Relaxed structures: Ta5Ti3C8

The amount of P in Ta5Ti3C8 was varied, by putting it in place of one C atom (site 2 of 8) in cells of 48 and 16 atoms. In each cell the atoms and the lattice relaxed.

P substituting for C (site 2 of 8) in Ta5Ti3C8 (R3m), 4.17% P, relaxed in r2SCAN:
48
Lattice="0 5.4494 -0.0001 4.7193 2.7247 -0.0002 -1.5723 -0.9078 -20.4853" pbc="T T T"
Ta 3.147 1.817 -20.452
C -0.018 -0.01 -19.208
C 1.592 2.714 -19.209
C 3.147 5.471 -19.209
Ti 1.435 0.828 -17.977
Ti 0.141 3.554 -17.978
Ti 3.149 3.794 -17.978
P 3.146 1.816 -16.699
C 0 1.817 -16.604
C 1.573 4.541 -16.604
Ta 0.095 0.055 -15.221
Ta 1.475 2.779 -15.221
Ta 3.145 5.337 -15.221
C 1.592 0.919 -13.982
C -0.019 3.644 -13.982
C 3.146 3.611 -13.982
Ti 0.001 1.817 -12.694
Ti 3.146 1.817 -12.741
Ti 1.574 4.542 -12.694
C 0.007 0.004 -11.492
C 1.568 2.728 -11.492
C 3.147 5.443 -11.493
Ti 1.578 0.911 -10.285
Ti -0.003 3.637 -10.285
Ti 3.148 3.629 -10.285
C 0.001 1.818 -9.008
C 3.146 1.817 -9.013
C 1.574 4.541 -9.008
Ta 0 0 -7.753
Ta 1.574 2.725 -7.756
Ta 3.147 5.45 -7.756
C 1.575 0.909 -6.456
C 0 3.632 -6.457
C 3.146 3.634 -6.457
Ta 0 1.817 -5.163
Ta 3.146 1.816 -5.16
Ta 1.574 4.541 -5.163
C 0 0 -3.872
C 1.573 2.725 -3.871
C 3.147 5.449 -3.871
Ta 1.567 0.905 -2.586
Ta 0.001 3.639 -2.586
Ta 3.152 3.631 -2.586
C 0 1.82 -1.296
C 3.143 1.815 -1.297
C 1.576 4.54 -1.296
Ta 1.573 2.724 -0.008
Ta 3.146 5.45 -0.008

P substituting for C (site 2 of 8) in Ta5Ti3C8 (R3m), 4.17% P, relaxed in PBEsol:
48
Lattice="-0.0001 5.4171 -0.0002 4.6912 2.7085 -0.0003 -1.5627 -0.9022 -20.3483" pbc="T T T"
Ta 0.001 1.806 -20.346
Ta 3.128 1.806 -20.318
Ta 1.564 4.515 -20.346
C -0.023 -0.013 -19.065
C 1.588 2.696 -19.065
C 3.128 5.445 -19.065
Ti 1.426 0.824 -17.854
Ti 0.14 3.533 -17.855
Ti 3.129 3.772 -17.855
P 3.127 1.806 -16.593
C 0 1.806 -16.491
C 1.564 4.514 -16.491
Ta 0.09 0.052 -15.113
Ta 1.472 2.76 -15.112
Ta 3.127 5.312 -15.113
C 1.584 0.915 -13.876
C -0.021 3.623 -13.876
C 3.127 3.588 -13.876
Ti 0.001 1.806 -12.612
Ti 3.128 1.806 -12.648
Ti 1.564 4.515 -12.612
C 0.005 0.003 -11.418
C 1.56 2.711 -11.418
C 3.128 5.412 -11.418
Ti 1.567 0.905 -10.221
Ti -0.002 3.615 -10.221
Ti 3.129 3.608 -10.221
C 0.001 1.807 -8.965
C 3.128 1.806 -8.97
C 1.565 4.514 -8.966
Ta 0.001 0 -7.712
Ta 1.565 2.709 -7.714
Ta 3.128 5.418 -7.714
C 1.566 0.904 -6.422
C 0.001 3.611 -6.422
C 3.127 3.612 -6.422
Ta 0 1.806 -5.131
Ta 3.128 1.806 -5.13
Ta 1.564 4.514 -5.132
C 0 0 -3.847
C 1.564 2.709 -3.847
C 3.128 5.417 -3.847
Ta 1.56 0.901 -2.568
Ta 0 3.616 -2.568
Ta 3.132 3.61 -2.568
C 0 1.81 -1.283
C 3.124 1.804 -1.283
C 1.567 4.512 -1.283

P substituting for C (site 2 of 8) in Ta5Ti3C8 (R3m), 12.5% P, relaxed in r2SCAN:
16
Lattice="1.5798 2.7363 0 -1.5798 2.7363 0 0 -1.8242 21.0616" pbc="T T T"
C 0 3.648 1.099
Ti 0 1.824 2.182
P 0 0 3.992
Ta 0 3.648 5.769
C 0 1.824 6.92
Ti 0 0 8.192
C 0 3.648 9.417
Ti 0 1.824 10.588
C 0 0 11.888
Ta 0 3.648 13.132
C 0 1.824 14.42
Ta 0 0 15.714
C 0 3.648 17.008
Ta 0 1.824 18.282
C 0 0 19.555
Ta 0 3.648 20.866

P substituting for C (site 2 of 8) in Ta5Ti3C8 (R3m), 12.5% P, relaxed in PBEsol:
16
Lattice="1.5692 2.7179 0 -1.5692 2.7179 0 0 -1.8119 20.9473" pbc="T T T"
C 0 3.624 1.095
Ti 0 1.812 2.176
P 0 0 3.966
Ta 0 3.624 5.751
C 0 1.812 6.905
Ti 0 0 8.157
C 0 3.624 9.367
Ti 0 1.812 10.532
C 0 0 11.806
Ta 0 3.624 13.048
C 0 1.812 14.333
Ta 0 0 15.625
C 0 3.624 16.909
Ta 0 1.812 18.178
C 0 0 19.451
Ta 0 3.624 20.753
